Relaxed structures: Ca2ScSe3

In Ca2ScSe3, a fraction x of the Sc atoms was replaced by Y. Every composition used one cell of 12 atoms with 2 of these sites, and the atoms and the lattice relaxed.

Ca2ScSe3 (C2/m), relaxed in r2SCAN (our DFT code):
{"group": "C2/m", "cell": {"a": 7.041, "b": 12.251, "c": 4.044, "beta": 125.04}, "sites": [["Ca", "4g", 0, 0.3309, 0], ["Sc", "2a", 0, 0, 0], ["Se", "2d", 0, 0.5, 0.5], ["Se", "4h", 0, 0.1562, 0.5]]}

Ca2ScSe3 (C2/m), relaxed in PBEsol (our DFT code):
{"group": "C2/m", "cell": {"a": 6.951, "b": 12.109, "c": 3.992, "beta": 125.04}, "sites": [["Ca", "4g", 0, 0.3306, 0], ["Sc", "2a", 0, 0, 0], ["Se", "2d", 0, 0.5, 0.5], ["Se", "4h", 0, 0.1559, 0.5]]}

Ca2ScSe3 (C2/m), relaxed in r2SCAN-L (VASP):
{"group": "C2/m", "cell": {"a": 7.022, "b": 12.216, "c": 4.035, "beta": 125.05}, "sites": [["Ca", "4g", 0, 0.3308, 0], ["Sc", "2a", 0, 0, 0], ["Se", "2d", 0, 0.5, 0.5], ["Se", "4h", 0, 0.1565, 0.5]]}

Ca2ScSe3 (C2/m), relaxed in HSEsol (our DFT code):
{"group": "C2/m", "cell": {"a": 6.956, "b": 12.112, "c": 3.993, "beta": 125.02}, "sites": [["Ca", "4g", 0, 0.3303, 0], ["Sc", "2a", 0, 0, 0], ["Se", "2d", 0, 0.5, 0.5], ["Se", "4h", 0, 0.1554, 0.5]]}

Ca2ScSe3 (started in C2/m), relaxed in HSE06 (our DFT code):
{"group": "Immm", "cell": {"a": 4.036, "b": 5.759, "c": 12.235}, "sites": [["Ca", "4i", 0, 0, 0.3304], ["Sc", "2a", 0, 0, 0], ["Se", "2d", 0, 0.5, 0], ["Se", "4j", 0, 0.5, 0.3446]]}

Ca2ScSe3 (C2/m), relaxed in LDA (CP2K):
{"group": "C2/m", "cell": {"a": 6.889, "b": 11.993, "c": 3.959, "beta": 125.06}, "sites": [["Ca", "4g", 0, 0.3305, 0], ["Sc", "2a", 0, 0, 0], ["Se", "2d", 0, 0.5, 0.5], ["Se", "4h", 0, 0.1561, 0.5]]}

Ca4YScSe6 (C2/m), relaxed in PBEsol (our DFT code):
{"group": "C2/m", "cell": {"a": 7.01, "b": 12.218, "c": 7.008, "beta": 109.65}, "sites": [["Ca", "4g", 0, 0.3299, 0], ["Ca", "4h", 0, 0.1672, 0.5], ["Sc", "2d", 0, 0.5, 0.5], ["Se", "4i", 0.2439, 0.5, 0.2529], ["Se", "8j", 0.2435, 0.3401, 0.7439], ["Y", "2a", 0, 0, 0]]}

Ca4YScSe6 (C2/m), relaxed in r2SCAN-L (VASP):
{"group": "C2/m", "cell": {"a": 7.079, "b": 12.33, "c": 7.079, "beta": 109.65}, "sites": [["Ca", "4g", 0, 0.3304, 0], ["Ca", "4h", 0, 0.1673, 0.5], ["Sc", "2d", 0, 0.5, 0.5], ["Se", "4i", 0.2449, 0.5, 0.2528], ["Se", "8j", 0.2443, 0.3397, 0.7447], ["Y", "2a", 0, 0, 0]]}

Ca4YScSe6 (C2/m), relaxed in HSEsol (our DFT code):
{"group": "C2/m", "cell": {"a": 7.016, "b": 12.225, "c": 7.014, "beta": 109.67}, "sites": [["Ca", "4g", 0, 0.3297, 0], ["Ca", "4h", 0, 0.1674, 0.5], ["Sc", "2d", 0, 0.5, 0.5], ["Se", "4i", 0.2437, 0.5, 0.2533], ["Se", "8j", 0.2432, 0.3405, 0.7437], ["Y", "2a", 0, 0, 0]]}

Ca4YScSe6 (C2/m), relaxed in HSE06 (our DFT code):
{"group": "C2/m", "cell": {"a": 7.09, "b": 12.35, "c": 7.089, "beta": 109.68}, "sites": [["Ca", "4g", 0, 0.33, 0], ["Ca", "4h", 0, 0.1676, 0.5], ["Sc", "2d", 0, 0.5, 0.5], ["Se", "4i", 0.2441, 0.5, 0.2533], ["Se", "8j", 0.2435, 0.3407, 0.7441], ["Y", "2a", 0, 0, 0]]}

Ca4YScSe6 (C2/m), relaxed in LDA (CP2K):
{"group": "C2/m", "cell": {"a": 6.947, "b": 12.098, "c": 6.945, "beta": 109.63}, "sites": [["Ca", "4g", 0, 0.3299, 0], ["Ca", "4h", 0, 0.1672, 0.5], ["Sc", "2d", 0, 0.5, 0.5], ["Se", "4i", 0.244, 0.5, 0.2529], ["Se", "8j", 0.2436, 0.34, 0.7439], ["Y", "2a", 0, 0, 0]]}

Ca2YSe3 (C2/m), relaxed in r2SCAN (our DFT code):
{"group": "C2/m", "cell": {"a": 7.158, "b": 12.455, "c": 4.128, "beta": 125.2}, "sites": [["Ca", "4g", 0, 0.332, 0], ["Se", "2d", 0, 0.5, 0.5], ["Se", "4h", 0, 0.1635, 0.5], ["Y", "2a", 0, 0, 0]]}

Ca2YSe3 (C2/m), relaxed in PBEsol (our DFT code):
{"group": "C2/m", "cell": {"a": 7.071, "b": 12.309, "c": 4.079, "beta": 125.2}, "sites": [["Ca", "4g", 0, 0.332, 0], ["Se", "2d", 0, 0.5, 0.5], ["Se", "4h", 0, 0.1637, 0.5], ["Y", "2a", 0, 0, 0]]}

Ca2YSe3 (C2/m), relaxed in HSEsol (our DFT code):
{"group": "C2/m", "cell": {"a": 7.079, "b": 12.324, "c": 4.082, "beta": 125.19}, "sites": [["Ca", "4g", 0, 0.3319, 0], ["Se", "2d", 0, 0.5, 0.5], ["Se", "4h", 0, 0.1634, 0.5], ["Y", "2a", 0, 0, 0]]}

Ca2YSe3 (C2/m), relaxed in HSE06 (our DFT code):
{"group": "C2/m", "cell": {"a": 7.151, "b": 12.449, "c": 4.123, "beta": 125.19}, "sites": [["Ca", "4g", 0, 0.3318, 0], ["Se", "2d", 0, 0.5, 0.5], ["Se", "4h", 0, 0.1631, 0.5], ["Y", "2a", 0, 0, 0]]}

Ca2YSe3 (C2/m), relaxed in LDA (CP2K):
{"group": "C2/m", "cell": {"a": 7.005, "b": 12.187, "c": 4.041, "beta": 125.2}, "sites": [["Ca", "4g", 0, 0.332, 0], ["Se", "2d", 0, 0.5, 0.5], ["Se", "4h", 0, 0.1639, 0.5], ["Y", "2a", 0, 0, 0]]}
